Computed properties of Ga4Sn (C2/m)

The starting structure is a calculated one from the Alexandria database (agm005543728).

Method
The geometry is from PBEsol (our DFT code, 420 eV cutoff) under symmetry constraints. Values from the machine-learned potential PET-OMat-S follow a separate relaxation.

Computing times, on virtual CPUs of a shared AMD EPYC server
Method | k-points | One run
PBEsol (our DFT code) | 10×10×7 | 58 s on 1 CPU
r2SCAN (our DFT code) | 10×10×7 | 44 s on 1 CPU
OFR2 (VASP) | 10×10×7 | not given
HSE06 (our DFT code) | 8×8×6 | 60 s on 4 CPUs
PET-OMat-S | n/a | under 1 s on 1 CPU
One run is the wall time to compute the 5-atom cell from scratch, at fixed geometry with those k-points, plus any analysis of its bands, orbitals and charges, which differs between methods.

PBEsol: This metal's shear constants change too much with the k-mesh or smearing to give. The plasma energy is the unscreened one, from the bands' slopes on the Fermi surface, which was sampled on a fine grid of its own, and not on the k-mesh. It is not the plasmon's energy, which is shifted by transitions between bands. Among metals that have been measured, Drude fits to optical data mostly come within 10% of such values for simple and noble metals. They are up to about 40% lower for transition metals and their compounds, and lower still for strongly correlated ones. The mean over directions is a root mean square. The product ρλ of resistivity and mean free path follows from the Fermi surface alone, which was sampled on a fine grid of its own, and not on the k-mesh. It assumes one mean free path λ for all electrons, and gives neither ρ nor λ by itself. The smaller it is, the less resistivity a thin film's or wire's surfaces add. As a guide to real films it is rough: among metals that have been measured, fits to resistivity against thickness match it for some, and are larger for most, at times tenfold. The mean over directions is a harmonic one.

Structure
data_Ga4Sn
_symmetry_space_group_name_H-M 'C2/m'
_symmetry_Int_Tables_number 12
_cell_length_a 7.771
_cell_length_b 4.314
_cell_length_c 6.368
_cell_angle_alpha 90
_cell_angle_beta 104.61
_cell_angle_gamma 90
loop_
_atom_site_label
_atom_site_fract_x
_atom_site_fract_y
_atom_site_fract_z
Ga1 0.2781 0 0.658
Ga2 0.3813 0 0.2725
Sn1 0 0 0

Properties
Method | Formation energy (eV/atom) | Volume per atom (Å³) | Drude plasma energy (mean over directions), in eV | Resistivity times mean free path, ρλ (mean over directions), in 10⁻¹⁶ Ω m²
PBEsol | 0.040 | 20.65 | 7.69 | 10.1
PET-OMat-S | 0.048 | 21.96 | n/a | n/a

It has no band gap in PBEsol. It has none in HSE06 either. BLYP in the program VASP disagrees on the volume per atom, giving 25.09 Å³.

Stability
At 0 K, PBEsol finds an imaginary vibration in a supercell of 160 atoms, which may only come from too few k-points. In PBEsol it is unstable against its elements.